Relaxed structures: CaMn2Bi2

In CaMn2Bi2, every Bi atom was replaced by P, As or Sb. Each began in the structure of CaMn2Bi2, and the atoms and the lattice relaxed within its symmetry.

CaMn2Bi2 (P-3m1), spin-polarized, not the ground state, relaxed in N12 (VASP) (doubtful):
{"group": "P-3m1", "cell": {"a": 4.133, "c": 8.228}, "sites": [["Bi", "2d", "1/3", "2/3", 0.7405], ["Ca", "1a", 0, 0, 0], ["Mn", "2d", "1/3", "2/3", 0.4099]]}

CaMn2Bi2 (P-3m1), spin-polarized, not the ground state, relaxed in WC (SIESTA):
{"group": "P-3m1", "cell": {"a": 4.557, "c": 7.601}, "sites": [["Bi", "2d", "1/3", "2/3", 0.7535], ["Ca", "1a", 0, 0, 0], ["Mn", "2d", "1/3", "2/3", 0.3801]]}

CaMn2P2 (P-3m1), spin-polarized, relaxed in PBEsol (VASP):
{"group": "P-3m1", "cell": {"a": 3.728, "c": 6.695}, "sites": [["Ca", "1a", 0, 0, 0], ["Mn", "2d", "1/3", "2/3", 0.3839], ["P", "2d", "1/3", "2/3", 0.7171]]}

CaMn2P2 (P-3m1), spin-polarized, relaxed in N12 (VASP):
{"group": "P-3m1", "cell": {"a": 3.703, "c": 6.627}, "sites": [["Ca", "1a", 0, 0, 0], ["Mn", "2d", "1/3", "2/3", 0.3807], ["P", "2d", "1/3", "2/3", 0.7152]]}

CaMn2P2 (P-3m1), spin-polarized, relaxed in r2SCAN (VASP) (doubtful):
{"group": "P-3m1", "cell": {"a": 3.881, "c": 6.802}, "sites": [["Ca", "1a", 0, 0, 0], ["Mn", "2d", "1/3", "2/3", 0.3813], ["P", "2d", "1/3", "2/3", 0.7238]]}

CaMn2As2 (P-3m1), spin-polarized, not the ground state, relaxed in PBEsol (VASP):
{"group": "P-3m1", "cell": {"a": 3.89, "c": 6.921}, "sites": [["As", "2d", "1/3", "2/3", 0.7283], ["Ca", "1a", 0, 0, 0], ["Mn", "2d", "1/3", "2/3", 0.3873]]}

CaMn2As2 (P-3m1), spin-polarized, not the ground state, relaxed in N12 (VASP):
{"group": "P-3m1", "cell": {"a": 3.837, "c": 6.875}, "sites": [["As", "2d", "1/3", "2/3", 0.7264], ["Ca", "1a", 0, 0, 0], ["Mn", "2d", "1/3", "2/3", 0.3879]]}

CaMn2Sb2 (P-3m1), spin-polarized, not the ground state, relaxed in N12 (VASP):
{"group": "P-3m1", "cell": {"a": 4.086, "c": 7.507}, "sites": [["Ca", "1a", 0, 0, 0], ["Mn", "2d", "1/3", "2/3", 0.3966], ["Sb", "2d", "1/3", "2/3", 0.7337]]}

CaMn2Sb2 (P-3m1), spin-polarized, not the ground state, relaxed in r2SCAN (VASP) (doubtful):
{"group": "P-3m1", "cell": {"a": 4.572, "c": 7.528}, "sites": [["Ca", "1a", 0, 0, 0], ["Mn", "2d", "1/3", "2/3", 0.3725], ["Sb", "2d", "1/3", "2/3", 0.7489]]}

CaMn2Sb2 (P-3m1), spin-polarized, not the ground state, relaxed in WC (SIESTA) (doubtful):
{"group": "P-3m1", "cell": {"a": 4.389, "c": 7.53}, "sites": [["Ca", "1a", 0, 0, 0], ["Mn", "2d", "1/3", "2/3", 0.3825], ["Sb", "2d", "1/3", "2/3", 0.7464]]}

CaMn2Sb2 (P-3m1), held on the lattice of CaMn2Bi2, spin-polarized, relaxed in PBEsol (VASP):
{"group": "P-3m1", "cell": {"a": 4.429, "c": 7.788}, "sites": [["Ca", "1a", 0, 0, 0], ["Mn", "2d", "1/3", "2/3", 0.3862], ["Sb", "2d", "1/3", "2/3", 0.7389]]}

CaMn2Sb2 (P-3m1), held on the lattice of CaMn2Bi2, spin-polarized, relaxed in N12 (VASP) (doubtful):
{"group": "P-3m1", "cell": {"a": 4.133, "c": 8.228}, "sites": [["Ca", "1a", 0, 0, 0], ["Mn", "2d", "1/3", "2/3", 0.4063], ["Sb", "2d", "1/3", "2/3", 0.7267]]}

CaMn2Sb2 (P-3m1), held on the lattice of CaMn2Bi2, spin-polarized, relaxed in r2SCAN (VASP):
{"group": "P-3m1", "cell": {"a": 4.679, "c": 7.678}, "sites": [["Ca", "1a", 0, 0, 0], ["Mn", "2d", "1/3", "2/3", 0.3711], ["Sb", "2d", "1/3", "2/3", 0.7455]]}
